Relaxed structures: NbSe5

In a sheet of NbSe5, one Se atom in 30 (next to 1 Nb and 2 Se) was replaced by Br, Te or I. All runs used one cell of 36 atoms, in which the atoms and the in-plane lattice relaxed.

A sheet of NbSe5, relaxed in PBEsol:
36
Lattice="10.3806 0 0 0 12.4337 0 0 0 17.7113" pbc="T T F"
Se 1.73 8.161 6.533
Se 5.19 8.161 6.533
Se 8.651 8.161 6.533
Se 1.73 10.49 6.533
Se 5.19 10.49 6.533
Se 8.651 10.49 6.533
Se 0 3.108 7.584
Se 3.46 3.108 7.584
Se 6.92 3.108 7.584
Nb 0 9.325 8.178
Nb 3.46 9.325 8.178
Nb 6.92 9.325 8.178
Se 1.73 0.786 8.282
Se 5.19 0.786 8.282
Se 8.651 0.786 8.282
Se 1.73 5.431 8.282
Se 5.19 5.431 8.282
Se 8.651 5.431 8.282
Se 0 7.003 9.429
Se 3.46 7.003 9.429
Se 6.92 7.003 9.429
Se 0 11.647 9.429
Se 3.46 11.647 9.429
Se 6.92 11.647 9.429
Nb 1.73 3.108 9.534
Nb 5.19 3.108 9.534
Nb 8.651 3.108 9.534
Se 1.73 9.325 10.127
Se 5.19 9.325 10.127
Se 8.651 9.325 10.127
Se 0 1.944 11.178
Se 3.46 1.944 11.178
Se 6.92 1.944 11.178
Se 0 4.273 11.178
Se 3.46 4.273 11.178
Se 6.92 4.273 11.178

A sheet of NbSe5, relaxed in r2SCAN:
36
Lattice="10.5841 0 0 0 12.6051 0 0 0 17.7113" pbc="T T F"
Se 1.764 8.297 6.461
Se 5.292 8.297 6.461
Se 8.82 8.297 6.461
Se 1.764 10.61 6.461
Se 5.292 10.61 6.461
Se 8.82 10.61 6.461
Se 0 3.151 7.644
Se 3.528 3.151 7.644
Se 7.056 3.151 7.644
Nb 0 9.454 8.126
Nb 3.528 9.454 8.126
Nb 7.056 9.454 8.126
Se 1.764 0.798 8.319
Se 5.292 0.798 8.319
Se 8.82 0.798 8.319
Se 1.764 5.505 8.319
Se 5.292 5.505 8.319
Se 8.82 5.505 8.319
Se 0 7.101 9.392
Se 3.528 7.101 9.392
Se 7.056 7.101 9.392
Se 0 11.807 9.392
Se 3.528 11.807 9.392
Se 7.056 11.807 9.392
Nb 1.764 3.151 9.585
Nb 5.292 3.151 9.585
Nb 8.82 3.151 9.585
Se 1.764 9.454 10.067
Se 5.292 9.454 10.067
Se 8.82 9.454 10.067
Se 0 1.995 11.25
Se 3.528 1.995 11.25
Se 7.056 1.995 11.25
Se 0 4.308 11.25
Se 3.528 4.308 11.25
Se 7.056 4.308 11.25

A sheet of NbSe5, relaxed in HSE06:
36
Lattice="10.4501 0 0 0 12.5335 0 0 0 17.7113" pbc="T T F"
Se 1.742 8.25 6.459
Se 5.225 8.25 6.459
Se 8.708 8.25 6.459
Se 1.742 10.55 6.459
Se 5.225 10.55 6.459
Se 8.708 10.55 6.459
Se 0 3.133 7.65
Se 3.483 3.133 7.65
Se 6.967 3.133 7.65
Nb 0 9.4 8.12
Nb 3.483 9.4 8.12
Nb 6.967 9.4 8.12
Se 1.742 0.781 8.333
Se 5.225 0.781 8.333
Se 8.708 0.781 8.333
Se 1.742 5.486 8.333
Se 5.225 5.486 8.333
Se 8.708 5.486 8.333
Se 0 7.048 9.379
Se 3.483 7.048 9.379
Se 6.967 7.048 9.379
Se 0 11.752 9.379
Se 3.483 11.752 9.379
Se 6.967 11.752 9.379
Nb 1.742 3.133 9.591
Nb 5.225 3.133 9.591
Nb 8.708 3.133 9.591
Se 1.742 9.4 10.061
Se 5.225 9.4 10.061
Se 8.708 9.4 10.061
Se 0 1.983 11.252
Se 3.483 1.983 11.252
Se 6.967 1.983 11.252
Se 0 4.283 11.252
Se 3.483 4.283 11.252
Se 6.967 4.283 11.252

Br substituting for Se (next to 1 Nb and 2 Se) in a sheet of NbSe5, 1 in 30, relaxed in PBEsol:
36
Lattice="10.3587 0 0 0 12.5477 0 0 0 17.7113" pbc="T T F"
Se 1.726 8.234 6.49
Se 5.151 10.538 6.609
Se 8.661 10.538 6.609
Se 5.2 8.201 6.656
Se 8.612 8.201 6.656
Se 1.726 10.558 6.678
Se 6.906 2.724 7.48
Se 3.531 3.597 7.475
Se 10.28 3.597 7.475
Br 1.726 0.924 8.015
Nb 0.039 9.323 8.246
Nb 3.414 9.323 8.246
Se 5.094 0.75 8.273
Se 8.717 0.75 8.273
Se 5.342 5.479 8.305
Se 8.469 5.479 8.305
Se 1.726 5.559 8.288
Nb 6.906 9.453 8.258
Se 6.906 11.891 9.324
Nb 1.726 3.193 9.36
Nb 5.239 3.109 9.467
Nb 8.573 3.109 9.467
Se 3.516 6.995 9.451
Se 10.296 6.995 9.451
Se 6.906 7.184 9.606
Se 3.462 11.542 9.601
Se 10.35 11.542 9.601
Se 1.726 8.981 10.223
Se 5.167 9.737 10.227
Se 8.645 9.737 10.227
Se 0.024 1.954 11.007
Se 3.429 1.954 11.007
Se 0.019 4.286 11.062
Se 3.434 4.286 11.062
Se 6.906 1.902 11.171
Se 6.906 4.232 11.151

Br substituting for Se (next to 1 Nb and 2 Se) in a sheet of NbSe5, 1 in 30, relaxed in HSE06:
36
Lattice="10.4972 0 0 0 12.8446 0 0 0 17.7113" pbc="T T F"
Se 1.75 8.694 6.273
Se 5.255 8.479 6.621
Se 8.741 8.479 6.621
Se 5.19 10.78 6.615
Se 8.806 10.78 6.615
Se 1.75 10.937 6.813
Se 6.998 2.985 7.518
Se 3.597 3.567 7.544
Se 10.399 3.567 7.544
Se 5.267 0.926 8.185
Se 8.729 0.926 8.185
Se 5.301 5.565 8.23
Se 8.695 5.565 8.23
Nb 0.112 9.507 8.239
Nb 3.387 9.507 8.239
Nb 6.998 9.717 8.202
Br 1.75 0.878 8.291
Se 1.75 5.665 8.277
Se 6.998 12.408 9.148
Nb 1.75 3.283 9.421
Se 0.034 7.131 9.365
Se 3.465 7.131 9.365
Se 6.998 7.214 9.351
Nb 5.388 3.25 9.508
Nb 8.609 3.25 9.508
Se 3.702 11.556 9.782
Se 10.295 11.556 9.782
Se 1.75 8.971 10.214
Se 5.217 9.777 10.191
Se 8.779 9.777 10.191
Se 0 2.066 11.006
Se 3.5 2.066 11.006
Se 0.006 4.367 11.106
Se 3.493 4.367 11.106
Se 6.998 4.407 11.221
Se 6.998 2.102 11.288

Te substituting for Se (next to 1 Nb and 2 Se) in a sheet of NbSe5, 1 in 30, relaxed in PBEsol:
36
Lattice="10.4001 0 0 0 12.5437 0 0 0 17.7113" pbc="T T F"
Se 1.733 10.514 6.457
Se 1.733 8.184 6.585
Se 5.203 8.231 6.569
Se 8.664 8.231 6.569
Se 5.198 10.559 6.598
Se 8.669 10.559 6.598
Se 6.933 3.478 7.525
Se 3.522 3.05 7.558
Se 10.345 3.05 7.558
Te 1.733 0.761 8.137
Nb 0.041 9.393 8.198
Nb 3.426 9.393 8.198
Nb 6.933 9.381 8.223
Se 5.341 0.807 8.278
Se 8.525 0.807 8.278
Se 1.733 5.528 8.283
Se 5.195 5.504 8.309
Se 8.672 5.504 8.309
Se 6.933 7.024 9.417
Se 3.512 11.74 9.418
Se 10.355 11.74 9.418
Nb 5.289 3.15 9.518
Nb 8.578 3.15 9.518
Nb 1.733 3.184 9.495
Se 0.075 7.085 9.462
Se 3.391 7.085 9.462
Se 6.933 11.741 9.468
Se 5.179 9.196 10.158
Se 8.687 9.196 10.158
Se 1.733 9.714 10.165
Se 0.005 1.964 11.088
Se 3.461 1.964 11.088
Se 3.493 4.293 11.136
Se 10.373 4.293 11.136
Se 6.933 2.004 11.225
Se 6.933 4.325 11.24

Te substituting for Se (next to 1 Nb and 2 Se) in a sheet of NbSe5, 1 in 30, relaxed in r2SCAN:
36
Lattice="10.6106 0 0 0 12.7297 0 0 0 17.7113" pbc="T T F"
Se 1.768 10.631 6.361
Se 1.768 8.323 6.505
Se 5.304 8.377 6.505
Se 8.843 8.377 6.505
Se 5.297 10.689 6.549
Se 8.851 10.689 6.549
Se 3.586 3.086 7.626
Se 10.562 3.086 7.626
Se 7.074 3.559 7.558
Te 1.768 0.772 8.182
Nb 0.073 9.524 8.151
Nb 3.463 9.524 8.151
Nb 7.074 9.512 8.172
Se 5.459 0.83 8.298
Se 8.688 0.83 8.298
Se 5.337 5.558 8.325
Se 8.811 5.558 8.325
Se 1.768 5.665 8.365
Se 7.074 7.104 9.363
Se 0.083 7.203 9.444
Se 3.454 7.203 9.444
Se 0.001 11.885 9.395
Se 3.536 11.885 9.395
Se 7.074 11.985 9.393
Nb 1.768 3.231 9.553
Nb 5.432 3.191 9.565
Nb 8.716 3.191 9.565
Se 5.29 9.332 10.09
Se 8.857 9.332 10.09
Se 1.768 9.875 10.127
Se 0.001 2.022 11.155
Se 3.536 2.022 11.155
Se 3.574 4.336 11.188
Se 10.574 4.336 11.188
Se 7.074 2.053 11.308
Se 7.074 4.358 11.331

Te substituting for Se (next to 1 Nb and 2 Se) in a sheet of NbSe5, 1 in 30, relaxed in HSE06:
36
Lattice="10.5105 0 0 0 12.6538 0 0 0 17.7113" pbc="T T F"
Se 1.752 10.582 6.317
Se 1.752 8.289 6.408
Se 5.247 8.301 6.551
Se 8.767 8.301 6.551
Se 5.24 10.602 6.558
Se 8.774 10.602 6.558
Se 7.007 3.52 7.573
Se 3.569 3.12 7.657
Se 10.445 3.12 7.657
Nb 0.147 9.466 8.129
Nb 3.357 9.466 8.129
Te 1.752 0.763 8.19
Nb 7.007 9.446 8.182
Se 5.437 0.814 8.303
Se 8.577 0.814 8.303
Se 5.296 5.523 8.347
Se 8.718 5.523 8.347
Se 1.752 5.638 8.371
Se 7.007 7.022 9.352
Se 0.131 7.156 9.439
Se 3.372 7.156 9.439
Se 0.013 11.821 9.373
Se 3.49 11.821 9.373
Se 7.007 11.914 9.38
Nb 1.752 3.215 9.552
Nb 5.427 3.163 9.587
Nb 8.587 3.163 9.587
Se 5.223 9.33 10.059
Se 8.791 9.33 10.059
Se 1.752 9.826 10.129
Se 3.505 1.995 11.124
Se 10.509 1.995 11.124
Se 3.545 4.299 11.182
Se 10.469 4.299 11.182
Se 7.007 2.041 11.374
Se 7.007 4.334 11.359

I substituting for Se (next to 1 Nb and 2 Se) in a sheet of NbSe5, 1 in 30, relaxed in PBEsol:
36
Lattice="10.4126 -0.0193 0 -0.0231 12.7974 0 0 0 17.7113" pbc="T T F"
Se 1.979 8.438 6.724
Se 5.413 10.671 6.689
Se 8.922 8.521 6.838
Se 5.473 8.329 6.879
Se 1.993 10.789 6.921
Se 9.014 10.896 6.913
Se 9.937 3.775 7.236
Se 6.637 2.551 7.31
Se 3.281 3.693 7.345
I 1.411 1.187 7.378
Se 8.272 5.35 7.923
Se 4.932 5.348 8.01
Se 5.046 0.689 8.161
Se 8.746 0.606 8.378
Se 1.516 5.873 8.402
Nb 3.706 9.509 8.44
Nb 7.163 9.735 8.372
Nb 0.323 9.533 8.487
Nb 1.328 3.379 9.207
Nb 5.075 3.06 9.276
Nb 8.385 3.119 9.28
Se 6.987 12.205 9.362
Se 10.295 7.098 9.498
Se 3.57 7.158 9.602
Se 3.81 11.762 9.773
Se 7.104 7.622 9.91
Se 0.332 11.595 10.019
Se 2.09 9.033 10.425
Se 5.563 9.546 10.372
Se 8.992 9.981 10.412
Se 3.117 1.86 10.559
Se 10.179 2.106 10.929
Se 3.181 4.187 10.902
Se 6.687 4.336 10.871
Se 10.089 4.447 10.894
Se 6.695 1.996 11.059

I substituting for Se (next to 1 Nb and 2 Se) in a sheet of NbSe5, 1 in 30, relaxed in r2SCAN:
36
Lattice="10.6681 -0.0245 0 -0.0292 13.254 0 0 0 17.7113" pbc="T T F"
Se 2.071 8.825 6.72
Se 5.6 10.997 6.661
Se 9.147 8.912 6.824
Se 5.649 8.685 6.948
Se 9.279 11.257 6.92
Se 2.081 11.147 6.999
Se 10.133 3.845 7.201
Se 6.754 2.56 7.303
Se 3.345 3.762 7.333
I 1.407 1.271 7.396
Se 8.469 5.389 7.8
Se 4.956 5.415 7.931
Se 5.221 0.713 8.17
Se 8.928 0.627 8.419
Se 1.537 6.103 8.406
Nb 7.383 10.135 8.404
Nb 0.337 9.848 8.499
Nb 3.855 9.877 8.481
Nb 5.168 3.152 9.238
Nb 1.325 3.547 9.188
Nb 8.56 3.208 9.252
Se 10.566 7.324 9.406
Se 7.174 12.69 9.361
Se 3.597 7.501 9.657
Se 3.956 12.145 9.782
Se 7.258 8.034 9.97
Se 0.358 11.864 10.088
Se 2.184 9.31 10.434
Se 5.746 9.935 10.396
Se 9.26 10.255 10.432
Se 3.158 1.998 10.534
Se 6.81 4.471 10.786
Se 10.403 2.268 10.926
Se 3.206 4.287 10.925
Se 10.284 4.583 10.873
Se 6.818 2.165 11.097
